Relaxed structures: MgCr3VS8

In MgCr3VS8, every S atom was replaced by Se or Te. Each began in the structure of MgCr3VS8, and the atoms and the lattice relaxed within its symmetry.

MgCr3VS8 (R3m), spin-polarized, relaxed in r2SCAN (VASP):
{"group": "R3m", "cell": {"a": 7.086, "c": 16.82}, "sites": [["Cr", "9b", 0.0091, 0.5045, 0.1228], ["Mg", "3a", 0, 0, 0.0022], ["S", "3a", 0, 0, 0.3788], ["S", "3a", 0, 0, 0.8617], ["S", "9b", 0.0404, 0.5202, 0.3743], ["S", "9b", 0.1723, 0.3446, 0.2049], ["V", "3a", 0, 0, 0.5992]]}

MgCr3VS8 (R3m), spin-polarized, relaxed in PBEsol (VASP):
{"group": "R3m", "cell": {"a": 6.99, "c": 16.471}, "sites": [["Cr", "9b", 0.0118, 0.5059, 0.1239], ["Mg", "3a", 0, 0, 0.0058], ["S", "3a", 0, 0, 0.3777], ["S", "3a", 0, 0, 0.8622], ["S", "9b", 0.0459, 0.523, 0.3744], ["S", "9b", 0.1689, 0.3377, 0.203], ["V", "3a", 0, 0, 0.5981]]}

MgCr3VSe8 (R3m), spin-polarized, relaxed in PBEsol (VASP):
{"group": "R3m", "cell": {"a": 7.361, "c": 17.273}, "sites": [["Cr", "9b", 0.0135, 0.5068, 0.1244], ["Mg", "3a", 0, 0, 0.0066], ["Se", "3a", 0, 0, 0.3757], ["Se", "3a", 0, 0, 0.8628], ["Se", "9b", 0.0007, 0.5003, 0.87], ["Se", "9b", 0.0455, 0.5227, 0.374], ["V", "3a", 0, 0, 0.5975]]}

MgCr3VTe8 (R3m), spin-polarized, relaxed in PBEsol (VASP):
{"group": "R3m", "cell": {"a": 7.96, "c": 18.442}, "sites": [["Cr", "9b", 0.0143, 0.5071, 0.1251], ["Mg", "3a", 0, 0, 0.0094], ["Te", "3a", 0, 0, 0.3744], ["Te", "3a", 0, 0, 0.8632], ["Te", "9b", 0.0067, 0.5034, 0.8691], ["Te", "9b", 0.0471, 0.5236, 0.3735], ["V", "3a", 0, 0, 0.5976]]}

MgCr3VSe8 (R3m), held on the lattice of MgCr3VS8, spin-polarized, relaxed in r2SCAN (VASP):
{"group": "R3m", "cell": {"a": 7.086, "c": 16.821}, "sites": [["Cr", "9b", 0.0142, 0.5071, 0.1244], ["Mg", "3a", 0, 0, 0.0073], ["Se", "3a", 0, 0, 0.37], ["Se", "3a", 0, 0, 0.8655], ["Se", "9b", 0.0148, 0.5074, 0.8718], ["Se", "9b", 0.0412, 0.5206, 0.3727], ["V", "3a", 0, 0, 0.5982]]}

MgCr3VSe8 (R3m), held on the lattice of MgCr3VS8, spin-polarized, relaxed in PBEsol (VASP) (doubtful: this method may have relaxed the cell to another structure than the given one):
{"group": "R3m", "cell": {"a": 6.99, "c": 16.471}, "sites": [["Cr", "9b", 0.0611, 0.5306, 0.1271], ["Mg", "3a", 0, 0, 0.0009], ["Se", "3a", 0, 0, 0.3598], ["Se", "3a", 0, 0, 0.8544], ["Se", "9b", 0.0224, 0.5112, 0.8732], ["Se", "9b", 0.0433, 0.5217, 0.3776], ["V", "3a", 0, 0, 0.599]]}
